Relaxed structures: CrPdP

The outermost plane of Cr on both faces of a (10-10) film of CrPdP was replaced by Mn, Mo or W. The film has 18 atoms in its cell. They relaxed, at the in-plane lattice that an earlier step gave it.

A (10-10) film of CrPdP, about 11 Å thick, spin-polarized, relaxed in PBEsol:
18
Lattice="6.3081 0 0 0 3.5426 0 0 0 22.7782" pbc="T T F"
Cr 4.725 0 6.676
P 6.303 1.771 6.898
Pd 2.347 1.771 7.126
P 3.07 0 8.537
Cr 0.645 0 8.575
Pd 4.757 1.771 8.755
Pd 2.259 1.771 10.088
P 6.274 1.771 10.504
Cr 4.315 0 10.857
Cr 1.161 0 11.921
P 3.12 1.771 12.275
Pd 5.413 1.771 12.69
Pd 1.603 1.771 14.023
Cr 3.799 0 14.203
P 6.224 0 14.242
Pd 5.501 1.771 15.652
P 3.149 1.771 15.88
Cr 1.571 0 16.102

A (10-10) film of CrPdP, about 11 Å thick, spin-polarized, relaxed in r2SCAN:
18
Lattice="6.3081 0 0 0 3.5426 0 0 0 22.7782" pbc="T T F"
Cr 4.699 0 6.492
P 6.296 1.771 6.743
Pd 2.352 1.771 7.017
P 3.08 0 8.445
Cr 0.637 0 8.461
Pd 4.757 1.771 8.669
Pd 2.259 1.771 10.048
P 6.26 1.771 10.482
Cr 4.356 0 10.835
Cr 1.202 0 11.944
P 3.106 1.771 12.297
Pd 5.413 1.771 12.73
Pd 1.603 1.771 14.11
Cr 3.791 0 14.318
P 6.234 0 14.333
Pd 5.506 1.771 15.761
P 3.142 1.771 16.035
Cr 1.545 0 16.286

A (10-10) film of CrPdP, about 11 Å thick, with Mn for the outermost Cr, spin-polarized, relaxed in PBEsol:
18
Lattice="6.3081 0 0 0 3.5426 0 0 0 22.4273" pbc="T T F"
Mn 4.741 0 6.538
P 0.013 1.771 6.719
Pd 2.375 1.771 6.967
Cr 0.631 0 8.339
P 3.058 0 8.378
Pd 4.751 1.771 8.581
Pd 2.25 1.771 9.907
P 6.266 1.771 10.321
Cr 4.301 0 10.699
Cr 1.147 0 11.729
P 3.112 1.771 12.106
Pd 5.404 1.771 12.521
Pd 1.597 1.771 13.846
P 6.212 0 14.049
Cr 3.785 0 14.089
Pd 5.529 1.771 15.461
P 3.167 1.771 15.708
Mn 1.587 0 15.889

A (10-10) film of CrPdP, about 11 Å thick, with Mn for the outermost Cr, spin-polarized, relaxed in r2SCAN:
18
Lattice="6.3081 0 0 0 3.5426 0 0 0 22.4273" pbc="T T F"
Mn 4.663 0 6.308
P 0.017 1.771 6.514
Pd 2.399 1.771 6.846
Cr 0.627 0 8.274
P 3.071 0 8.3
Pd 4.772 1.771 8.462
Pd 2.243 1.771 9.863
P 6.245 1.771 10.306
Cr 4.35 0 10.656
Cr 1.196 0 11.771
P 3.091 1.771 12.122
Pd 5.397 1.771 12.565
Pd 1.618 1.771 13.966
P 6.225 0 14.127
Cr 3.781 0 14.154
Pd 5.553 1.771 15.581
P 3.171 1.771 15.913
Mn 1.509 0 16.119

A (10-10) film of CrPdP, about 11 Å thick, with Mo for the outermost Cr, spin-polarized, relaxed in PBEsol:
18
Lattice="6.3081 0 0 0 3.5426 0 0 0 22.4273" pbc="T T F"
Mo 4.699 0 6.545
P 6.273 1.771 6.695
Pd 2.299 1.771 6.914
Cr 0.569 0 8.267
P 3.109 0 8.29
Pd 4.83 1.771 8.693
Pd 2.255 1.771 9.803
P 6.303 1.771 10.424
Cr 4.356 0 10.732
Cr 1.202 0 11.695
P 3.149 1.771 12.003
Pd 5.409 1.771 12.624
Pd 1.676 1.771 13.734
P 6.263 0 14.138
Cr 3.723 0 14.16
Pd 5.453 1.771 15.514
P 3.119 1.771 15.732
Mo 1.545 0 15.882

A (10-10) film of CrPdP, about 11 Å thick, with Mo for the outermost Cr, spin-polarized, relaxed in r2SCAN (doubtful):
18
Lattice="6.3081 0 0 0 3.5426 0 0 0 22.4273" pbc="T T F"
Mo 4.648 0 6.364
P 6.196 1.771 6.54
Pd 2.221 1.771 6.809
P 3.136 0 8.152
Cr 0.583 0 8.266
Pd 4.83 1.771 8.597
Pd 2.313 1.771 9.785
P 0.023 1.771 10.369
Cr 4.437 0 10.717
Cr 1.283 0 11.71
P 3.177 1.771 12.059
Pd 5.467 1.771 12.642
Pd 1.675 1.771 13.83
Cr 3.737 0 14.162
P 6.29 0 14.275
Pd 5.375 1.771 15.619
P 3.042 1.771 15.888
Mo 1.494 0 16.063

A (10-10) film of CrPdP, about 11 Å thick, with W for the outermost Cr, spin-polarized, relaxed in PBEsol:
18
Lattice="6.3081 0 0 0 3.5426 0 0 0 22.4273" pbc="T T F"
W 4.691 0 6.57
P 6.296 1.771 6.616
Pd 2.33 1.771 6.873
Cr 0.554 0 8.195
P 3.098 0 8.308
Pd 4.854 1.771 8.707
Pd 2.232 1.771 9.769
P 6.294 1.771 10.454
Cr 4.346 0 10.74
Cr 1.192 0 11.688
P 3.14 1.771 11.973
Pd 5.386 1.771 12.658
Pd 1.7 1.771 13.72
P 6.252 0 14.119
Cr 3.708 0 14.232
Pd 5.484 1.771 15.554
P 3.142 1.771 15.811
W 1.537 0 15.858

A (10-10) film of CrPdP, about 11 Å thick, with W for the outermost Cr, spin-polarized, relaxed in r2SCAN:
18
Lattice="6.3081 0 0 0 3.5426 0 0 0 22.4273" pbc="T T F"
W 4.63 0 6.402
P 6.199 1.771 6.483
Pd 2.231 1.771 6.747
Cr 0.575 0 8.207
P 3.115 0 8.166
Pd 4.855 1.771 8.614
Pd 2.308 1.771 9.759
P 0.028 1.771 10.385
Cr 4.445 0 10.729
Cr 1.291 0 11.698
P 3.182 1.771 12.043
Pd 5.462 1.771 12.668
Pd 1.701 1.771 13.813
Cr 3.729 0 14.22
P 6.269 0 14.261
Pd 5.386 1.771 15.68
P 3.045 1.771 15.944
W 1.476 0 16.026
